Relaxed structures: CrMn3Te4

In CrMn3Te4, every Cr atom was replaced by Fe, Co or Ni. Each began in the structure of CrMn3Te4, and the atoms and the lattice relaxed within its symmetry.

CrMn3Te4 (C2/m), spin-polarized, relaxed in PBE (VASP):
{"group": "C2/m", "cell": {"a": 14.488, "b": 4.1, "c": 7.088, "beta": 119.18}, "sites": [["Cr", "2a", 0, 0, 0], ["Mn", "2d", 0, 0.5, 0.5], ["Mn", "4i", 0.2489, 0.5, 0.7507], ["Te", "4i", 0.1228, 0, 0.7923], ["Te", "4i", 0.1242, 0.5, 0.2878]]}
